Crystal record: ZrNbMo2Ge2 (P4mm)

This crystal was modelled from ZrNbV2Ge2 (P4mm) by replacing V by Mo.

Method
Structure relaxed by r2SCAN in our DFT code. Relaxed separately: the hybrid HSE06 (our DFT code).

Computing times, on virtual CPUs of a shared AMD EPYC server
Method | k-points | One run
r2SCAN (our DFT code) | 10×10×5 | 53 s on 1 CPU
r2SCAN+SOC (our DFT code) | 10×10×5 | 98 s on 8 CPUs
TM (VASP) | 10×10×5 | not given
HSEsol (our DFT code) | 8×8×4 | 51 s on 4 CPUs
HSE06 (our DFT code) | 8×8×4 | 53 s on 4 CPUs
One run is the wall time to compute the 6-atom cell from scratch, at fixed geometry with those k-points, plus any analysis of its bands, orbitals and charges, which differs between methods.

The plasma energy is the unscreened one, from the bands' slopes on the Fermi surface, which was sampled on a fine grid of its own, and not on the k-mesh. It is not the plasmon's energy, which is shifted by transitions between bands. Among metals that have been measured, Drude fits to optical data mostly come within 10% of such values for simple and noble metals. They are up to about 40% lower for transition metals and their compounds, and lower still for strongly correlated ones. The mean over directions is a root mean square, and can be far from the value in any one direction: here the values in the basal plane and along c differ by a factor of up to 1.6. The product ρλ of resistivity and mean free path follows from the Fermi surface alone, which was sampled on a fine grid of its own, and not on the k-mesh. It assumes one mean free path λ for all electrons, and gives neither ρ nor λ by itself. The smaller it is, the less resistivity a thin film's or wire's surfaces add. As a guide to real films it is rough: among metals that have been measured, fits to resistivity against thickness match it for some, and are larger for most, at times tenfold. The mean over directions is a harmonic one, and can be far from the value in any one direction: here the values in the basal plane and along c differ by a factor of up to 2.0. HSE06 tends to make a metal's bands too wide and its moments too large, so a GGA is often nearer to measurement.

Structure
The crystal is tetragonal (P4mm). Its primitive cell in POSCAR format:
ZrNbMo2Ge2
1.0
3.7469 0 0
0 3.7469 0
0 0 7.2437
Mo Ge Zr Nb
2 2 1 1
Direct
0.5 0 0.6328
0 0.5 0.6328
0 0 0.364
0.5 0.5 0.9051
0 0 0.9876
0.5 0.5 0.2837

Properties
Property | r2SCAN | HSE06
Formation energy (eV/atom) | −0.427 | −0.456
Volume per atom (Å³) | 16.95 | 16.73
Drude plasma energy (mean over directions), in eV | 4.49 | n/a
Resistivity times mean free path, ρλ (mean over directions), in 10⁻¹⁶ Ω m² | 11.8 | n/a

It has no band gap in r2SCAN, and the states at the Fermi level are mainly Mo d and Nb d. It has none in HSEsol or HSE06 either.

Stability
At 0 K, PBEsol in our DFT code finds it unstable against strain.